Hexagonal ZrCu2Si from first principles

This crystal was modelled from ZrCu2Sn (P63/mmc) by replacing Sn by Si.

The geometry is from r2SCAN (VASP, 500 eV cutoff) under symmetry constraints. Values from the machine-learned potential MACE-MPA-0 follow a separate relaxation.

Computing times, on virtual CPUs of a shared AMD EPYC server
Method | k-points | One run
r2SCAN (VASP) | 10×10×5 | 5 min on 4 CPUs
OFR2 (VASP) | 10×10×5 | 3.6 min on 2 CPUs
HSE06 (VASP) | 8×8×4 | 19 min on 16 CPUs
MACE-MPA-0 | n/a | under 1 s on 1 CPU
One run is the wall time to compute the 8-atom cell from scratch, at fixed geometry with those k-points, plus any analysis of its bands, orbitals and charges, which differs between methods. HSE06 (VASP) takes its exact exchange from every second k-point along each axis.

Optical values are for the mean permittivity over polarisations, from direct transitions, broadened by 0.1 eV or more, and lack excitons, local fields and phonons. They have a k-mesh of their own (14×14×8), which can leave them a few per cent off. Free electrons have Gaussian fillings of 0.2 eV here, and an assumed damping of 0.1 eV. In tests on known metals, the reflectance of orange or red light was typically 5 points off, but up to 30 in coloured ones such as copper and gold. In tests on known crystals, the index and extinction at 193 nm were typically 0.1 off, and at times 0.6. The density of states is a broadened average over interpolated bands, and can be 20% or more from the value at the Fermi level itself.

Property | r2SCAN | MACE-MPA-0
Formation energy (eV/atom) | −0.406 | −0.368
Volume per atom (Å³) | 14.58 | 14.81
Reflectance at 589 nm (%) | 55.5 | n/a
Refractive index at 589 nm | 4.43 | n/a
Extinction coefficient at 193 nm | 2.35 | n/a
Bulk modulus (GPa) | n/a | 157
Density of states at E_F (states/eV per atom) | 0.14 | n/a

It has no band gap in r2SCAN, and the states at the Fermi level are mainly Zr d and Cu d. It has none in HSE06 either.

At 0 K, MACE-MPA-0 finds no imaginary vibration in a supercell of 32 atoms.

data_ZrCu2Si
_symmetry_space_group_name_H-M 'P63/mmc'
_symmetry_Int_Tables_number 194
_cell_length_a 4.024
_cell_length_b 4.024
_cell_length_c 8.32
_cell_angle_alpha 90
_cell_angle_beta 90
_cell_angle_gamma 120
loop_
_atom_site_label
_atom_site_fract_x
_atom_site_fract_y
_atom_site_fract_z
Cu1 0.6667 0.3333 0.0869
Zr1 0.3333 0.6667 0.25
Si1 0 0 0